Computed properties of CeRuBiO (P4/nmm)

CeRuBiO was modelled from CeRuAsO (P4/nmm) by replacing As by Bi.

Our DFT code relaxed the cell in PBEsol, with our DFT code's soft PAW datasets, plane waves to 420 eV, Gaussian smearing of 0.1 eV. That geometry also served for r2SCAN+SOC (VASP). A copy was also relaxed with the hybrid HSE06 (our DFT code) and the machine-learned potential MACE-MPA-0.

Computing times, on virtual CPUs of a shared AMD EPYC server
Method | k-points | One run
PBEsol (our DFT code) | 9×9×5 | 77 s on 2 CPUs
r2SCAN+SOC (VASP) | 9×9×5 | not given
MS1 (VASP) | 9×9×5 | not given
r2SCAN (our DFT code) | 9×9×5 | 1.8 min on 2 CPUs
HSE06 (our DFT code) | 7×7×4 | 2.9 min on 16 CPUs
MACE-MPA-0 | n/a | under 1 s on 1 CPU
One run is the wall time to compute the 8-atom cell from scratch, at fixed geometry with those k-points, plus any analysis of its bands, orbitals and charges, which differs between methods.

HSE06 tends to make a metal's bands too wide and its moments too large, so a GGA is often nearer to measurement. The density of states is a broadened average over interpolated bands, and can be 20% or more from the value at the Fermi level itself. Bulk CeRuBiO was computed with parallel spins. At its relaxed geometry under PBEsol, the lower of two antiparallel starts ends about 30 meV per magnetic atom higher, and no other order was tried.

The crystal is tetragonal (P4/nmm). Its primitive cell in fractional coordinates:
a, b, c = 4.206, 4.206, 8.548 Å; α, β, γ = 90°, 90°, 90°
O 0 0 0.5
O 0.5 0.5 0.5
Bi 0.5 0 0.8145
Bi 0 0.5 0.1855
Ru 0 0 0
Ru 0.5 0.5 0
Ce 0.5 0 0.3715
Ce 0 0.5 0.6285

Formation energy (eV/atom): PBEsol gives −1.389, HSE06 gives −1.753, MACE-MPA-0 gives −1.502
Spin moment per atom (μB): PBEsol gives 0.21, HSE06 gives 0.26, r2SCAN+SOC gives 0.24
Volume per atom (Å³): PBEsol gives 18.90, HSE06 gives 20.26, MACE-MPA-0 gives 19.45
Bulk modulus (GPa): PBEsol gives 90, MACE-MPA-0 gives 100
Density of states at E_F (states/eV per atom): PBEsol gives 2.09, HSE06 gives 0.22, r2SCAN+SOC gives 1.31
Shear modulus (GPa): PBEsol gives 36, MACE-MPA-0 gives 46

It has no band gap in PBEsol, and the states at the Fermi level are mainly Ce f. It has none in HSE06 either. Local-orbital PBEsol in the program CP2K has no result, as it didn't converge within the allowed steps.

At 0 K, PBEsol finds no imaginary vibration at the zone centre.